Relaxed structures: InAs

Films of InAs with (11-20) faces were cut to different thicknesses. Each has the bulk's composition, and bare surfaces. The in-plane lattice was held at the bulk's, and all atoms relaxed.

The (11-20) surface of InAs (P63mc), 6.6 Å film, relaxed in PBE (GPAW):
12
Lattice="7.1578 0 0 0 7.5449 0 0 0 17.3681" pbc="T T F"
As 4.494 1.437 6.267
As 0.915 6.108 6.267
In 6.987 0.877 6.902
In 3.408 6.668 6.902
In 3.755 2.416 8.684
As 1.008 2.517 8.684
As 4.587 5.028 8.684
In 0.176 5.129 8.684
In 6.987 0.877 10.466
In 3.408 6.668 10.466
As 4.494 1.437 11.101
As 0.915 6.108 11.101
